Crystal record: VSe2O6 (P21/c)

The starting structure is that of MnSe2O6 (P21/c), with Mn replaced by V.

VASP relaxed the atoms and the lattice in PBE+U, with PBE PAW potentials (O, V_pv, Se), a 520 eV cutoff, Gaussian smearing of 0.05 eV, U = 3.25 eV on V d and 5×3×3 k-points along the computed cell's own vectors. r2SCAN was run once at that geometry, with no U, from the same starting spins. The spins are collinear and spin–orbit coupling is left out, so no moment has an orbital part. An atom's moment is the part within a sphere round it, so the atoms' moments needn't add up to the cell's. In a test, such moments on V to Ni lay typically 0.2 to 0.4 μB from measured ordered moments. In a test, a search of spin orders like the one below ended with antiparallel spins for three in four known antiferromagnets, and with parallel ones for seven in eight ferromagnets.

Computing times, on virtual CPUs of a shared Intel Xeon server
Method | k-points | Work | Runs | Total CPU time
PBE+U (VASP) | 5×3×3 | 1 cell of 18 atoms, relaxed | 4 | 48 min
r2SCAN (VASP) | 5×3×3 | 1 cell of 18 atoms, fixed geometry | 1 | 25 min
A total includes any relaxation, mostly from another method's geometry, and further runs for band edges, spin states, other properties or references, whose cells and meshes can differ.

The PBE+U formation energy is against the pure elements, each relaxed by the same method but with no U on V. It includes the fitted corrections of Wang et al. (2021) that the Materials Project uses: −0.687 eV for each O and −1.700 eV for each V. In a test on known compounds, such values lay typically 0.05 eV per atom from measured enthalpies, and over 0.18 in one case of ten. It doesn't show whether the crystal is stable against other compounds.

The crystal is monoclinic, P21/c (No. 14), with a = 5.258 Å, b = 7.113 Å, c = 9.242 Å, β = 124.1°. These and the sites are of the conventional cell, and the computed one has 18 atoms.

Element | Site | Position | Spin moment in PBE+U (μB) | Spin moment in r2SCAN (μB)
O | 4e | 0.1940, 0.9026, 0.2404 | −0.01 | −0.01
O | 4e | 0.2987, 0.2018, 0.0899 | −0.02 | −0.03
O | 4e | 0.7243, 0.1625, 0.0238 | −0.02 | −0.02
V | 2a | 0, 0, 0 | 1.02 | 1.00
Se | 4e | 0.6954, 0.1709, 0.2029 | 0.02 | 0.02

Net spin moment of the 18-atom cell: PBE+U gives 2.00 μB, r2SCAN gives 2.00 μB
Formation energy: PBE+U gives −1.656 eV/atom
Volume: PBE+U gives 15.91 Å³ per atom

In PBE+U the state given has parallel spins, and a gap at the computed k-points. Its spins started with sizes of 3 μB on V. The crystal was first relaxed from a start with parallel spins, and one other pattern of signs was then tried at that geometry. The first state is the one given. The other had antiparallel spins that cancel, and lay 2 meV per atom of V above it. So small a difference leaves the true order open. The relaxation kept the symmetry of the atoms and their starting spins. Any distortions of under 0.02 Å were then averaged out.